Relaxed structures: Na3N

Shear strain was applied to Na3N between [0001] and [1-100]. The strain is the decrease of the right angle between them, in hundredths of a radian. Only the atoms relaxed in the strained cells.

Na3N (P6/mmm), +1.12% shear strain between [0001] and [1-100], relaxed in PBEsol (VASP):
{"group": "C2/m", "cell": {"a": 7.671, "b": 4.429, "c": 4.718, "beta": 90.64}, "sites": [["N", "2a", 0, 0, 0], ["Na", "2c", 0, 0, 0.5], ["Na", "4i", 0.1667, 0.5, 0]]}

Na3N (P6/mmm), +2.25% shear strain between [0001] and [1-100], relaxed in PBEsol (VASP):
{"group": "C2/m", "cell": {"a": 7.671, "b": 4.429, "c": 4.718, "beta": 91.29}, "sites": [["N", "2a", 0, 0, 0], ["Na", "2c", 0, 0, 0.5], ["Na", "4i", 0.1666, 0.5, 0]]}

Na3N (P6/mmm), +3.38% shear strain between [0001] and [1-100], relaxed in PBEsol (VASP):
{"group": "C2/m", "cell": {"a": 7.672, "b": 4.429, "c": 4.718, "beta": 91.94}, "sites": [["N", "2a", 0, 0, 0], ["Na", "2c", 0, 0, 0.5], ["Na", "4i", 0.1666, 0.5, 0.0001]]}
